Trigonal YGe3O6H3 from first principles

YGe3O6H3 was built from ScC3O6H3 (R3m; itself made from YC3O6H3 by substitution) by replacing C by Ge, then replacing Sc by Y.

VASP relaxed the cell in r2SCAN, with PBE PAW potentials (H, O, Ge_d, Y_sv), a 520 eV cutoff, Gaussian smearing of 0.02 eV. That geometry also served for the hybrid B3LYP (VASP). A copy was also relaxed with PBEsol (VASP).

Computing times, on virtual CPUs of a shared Intel Xeon server
Method | k-points | One run
r2SCAN (VASP) | 6×6×6 | not given
r2SCAN (GPAW) | 6×6×6 | 13 min on 8 CPUs
PBEsol (VASP) | 6×6×6 | not given
mBJ (VASP) | 6×6×6 | not given
B3LYP (VASP) | 3×3×3 | not given
One run is the wall time to compute the 13-atom cell from scratch, at fixed geometry with those k-points, plus any analysis of its bands, orbitals and charges, which differs between methods.

A machine-learned potential finds that this structure, once disturbed, distorts and gains at least 119 meV per atom. The B3LYP k-mesh misses a band edge, which was reached by a step of 0.28 eV along the r2SCAN bands.

Property | Method and value
Band gap (eV) | r2SCAN gives 2.40, B3LYP gives 3.67, PBEsol gives 1.97
Formation energy (eV/atom) | r2SCAN gives −1.505, PBEsol gives −1.465
Volume per atom (Å³) | r2SCAN gives 14.64, PBEsol gives 14.04
Harmonic-mean electron mass (m_e) | r2SCAN gives 0.847, PBEsol gives 0.781
Harmonic-mean hole mass (m_e) | r2SCAN gives 2.77, PBEsol gives 2.28

In r2SCAN the gap is indirect; the valence edge is mainly O p and Ge s; the conduction edge is mainly Ge p and O p.

At 0 K, the machine-learned potential MACE-MPA-0 finds it unstable against strain.

The crystal is trigonal, R3m (No. 160, hexagonal axes), with a = 11.798 Å, c = 4.736 Å. Its sites are H 9b (0.2582, 0.1291, 0.292); Ge 9b (0.0130, 0.5065, 0.142); O 9b (0.4889, 0.2445, 0.004), 9b (0.2208, 0.1104, 0.103); Y 3a (0, 0, 0.923). Y has 6 O at 2.17 to 2.41 Å.